Crystal record: InGa5As6 (P31m)

The starting structure is that of GaAs (P6_3mc), with 1/6 of the Ga replaced by In in one ordered arrangement.

The geometry is from PBEsol (VASP, 450 eV cutoff) under symmetry constraints. Single-point runs followed with the hybrid HSE06@PBE (GPAW). Values from the machine-learned potential SevenNet-l3i5 follow a separate relaxation.

Computing times, on virtual CPUs of a shared server
Method | k-points | One run
PBEsol (VASP) | 5×5×4 | not given
HSE06@PBE (GPAW) | 3×3×2 | 2.1 min on 2 CPUs
SevenNet-l3i5 | n/a | under 1 s on 1 CPU
One run is the wall time to compute the 12-atom cell from scratch, at fixed geometry with those k-points, plus any analysis of its bands, orbitals and charges, which differs between methods.

The hardness isn't simulated, but is estimated as 0.151 times the shear modulus, by Teter's empirical rule. In tests on known covalent crystals, that was typically within 20% of the measured hardness, and at times 50% off. It leaves out the hardening of real samples by alloying, dopants and other defects.

The crystal is trigonal, P31m (No. 157), with a = 6.997 Å, c = 6.654 Å. Its sites are Ga 3c (0, 0.3383, 0.000), 2b (1/3, 2/3, 0.500); As 3c (0, 0.3516, 0.369), 1a (0, 0, 0.895), 2b (1/3, 2/3, 0.871); In 1a (0, 0, 0.501).

Band gap (eV): PBEsol gives 0.19, HSE06@PBE gives 0.95
Formation energy (eV/atom): PBEsol gives −0.280, SevenNet-l3i5 gives −0.317
Volume per atom (Å³): PBEsol gives 23.51, SevenNet-l3i5 gives 24.74
Bulk modulus (GPa): PBEsol gives 67, SevenNet-l3i5 gives 54
Vickers hardness estimate (GPa): PBEsol gives 5.9, SevenNet-l3i5 gives 4.2
Shear modulus (GPa): PBEsol gives 39, SevenNet-l3i5 gives 28

The PBEsol gap is so narrow that the bands may be crossed or inverted.

A sample of this composition has been made, with a cell that fits F-43m (Clavel et al., 2015).

At 0 K, PBEsol finds no imaginary vibration at the zone centre.